Relaxed structures: Zr4Al

In Zr4Al, a fraction x of the Al atoms was replaced by In. Every composition used one cell of 10 atoms with 2 of these sites, and the atoms and the lattice relaxed.

Zr4Al (I4/m), relaxed in r2SCAN+SOC (our DFT code):
{"group": "I4/m", "cell": {"a": 7.087, "c": 4.313}, "sites": [["Al", "2a", 0, 0, 0], ["Zr", "8h", 0.1098, 0.7008, 0.5]]}

Zr4Al (I4/m), relaxed in LDA (CP2K):
{"group": "I4/m", "cell": {"a": 6.971, "c": 4.175}, "sites": [["Al", "2a", 0, 0, 0], ["Zr", "8h", 0.1075, 0.7034, 0.5]]}

Zr8AlIn (P4/m), relaxed in PBEsol (our DFT code):
{"group": "P4/m", "cell": {"a": 7.146, "c": 4.192}, "sites": [["Al", "1d", 0.5, 0.5, 0.5], ["In", "1a", 0, 0, 0], ["Zr", "4j", 0.2153, 0.6056, 0], ["Zr", "4k", 0.1074, 0.3128, 0.5]]}

Zr8AlIn (P4/m), relaxed in r2SCAN-L (VASP):
{"group": "P4/m", "cell": {"a": 7.245, "c": 4.241}, "sites": [["Al", "1d", 0.5, 0.5, 0.5], ["In", "1a", 0, 0, 0], ["Zr", "4j", 0.217, 0.6035, 0], ["Zr", "4k", 0.1079, 0.3128, 0.5]]}

Zr8AlIn (P4/m), relaxed in r2SCAN+SOC (our DFT code):
{"group": "P4/m", "cell": {"a": 7.248, "c": 4.232}, "sites": [["Al", "1d", 0.5, 0.5, 0.5], ["In", "1a", 0, 0, 0], ["Zr", "4j", 0.2177, 0.604, 0], ["Zr", "4k", 0.1079, 0.3136, 0.5]]}

Zr8AlIn (P4/m), relaxed in HSE06 (our DFT code):
{"group": "P4/m", "cell": {"a": 7.298, "c": 4.179}, "sites": [["Al", "1d", 0.5, 0.5, 0.5], ["In", "1a", 0, 0, 0], ["Zr", "4j", 0.2233, 0.5991, 0], ["Zr", "4k", 0.1065, 0.3138, 0.5]]}

Zr8AlIn (P4/m), relaxed in LDA (CP2K):
{"group": "P4/m", "cell": {"a": 7.087, "c": 4.143}, "sites": [["Al", "1d", 0.5, 0.5, 0.5], ["In", "1a", 0, 0, 0], ["Zr", "4j", 0.2148, 0.6062, 0], ["Zr", "4k", 0.1076, 0.3124, 0.5]]}

Zr4In (I4/m), relaxed in r2SCAN (our DFT code):
{"group": "I4/m", "cell": {"a": 7.242, "c": 4.343}, "sites": [["In", "2a", 0, 0, 0], ["Zr", "8h", 0.1115, 0.6937, 0.5]]}

Zr4In (I4/m), relaxed in PBEsol (our DFT code):
{"group": "I4/m", "cell": {"a": 7.162, "c": 4.265}, "sites": [["In", "2a", 0, 0, 0], ["Zr", "8h", 0.1109, 0.6945, 0.5]]}

Zr4In (I4/m), relaxed in r2SCAN-L (VASP):
{"group": "I4/m", "cell": {"a": 7.246, "c": 4.353}, "sites": [["In", "2a", 0, 0, 0], ["Zr", "8h", 0.1104, 0.6945, 0.5]]}

Zr4In (I4/m), relaxed in r2SCAN+SOC (our DFT code):
{"group": "I4/m", "cell": {"a": 7.242, "c": 4.342}, "sites": [["In", "2a", 0, 0, 0], ["Zr", "8h", 0.1115, 0.6937, 0.5]]}

Zr4In (I4/m), relaxed in HSE06 (our DFT code):
{"group": "I4/m", "cell": {"a": 7.237, "c": 4.354}, "sites": [["In", "2a", 0, 0, 0], ["Zr", "8h", 0.1117, 0.6918, 0.5]]}

Zr4In (I4/m), relaxed in LDA (CP2K):
{"group": "I4/m", "cell": {"a": 7.118, "c": 4.202}, "sites": [["In", "2a", 0, 0, 0], ["Zr", "8h", 0.1112, 0.6944, 0.5]]}
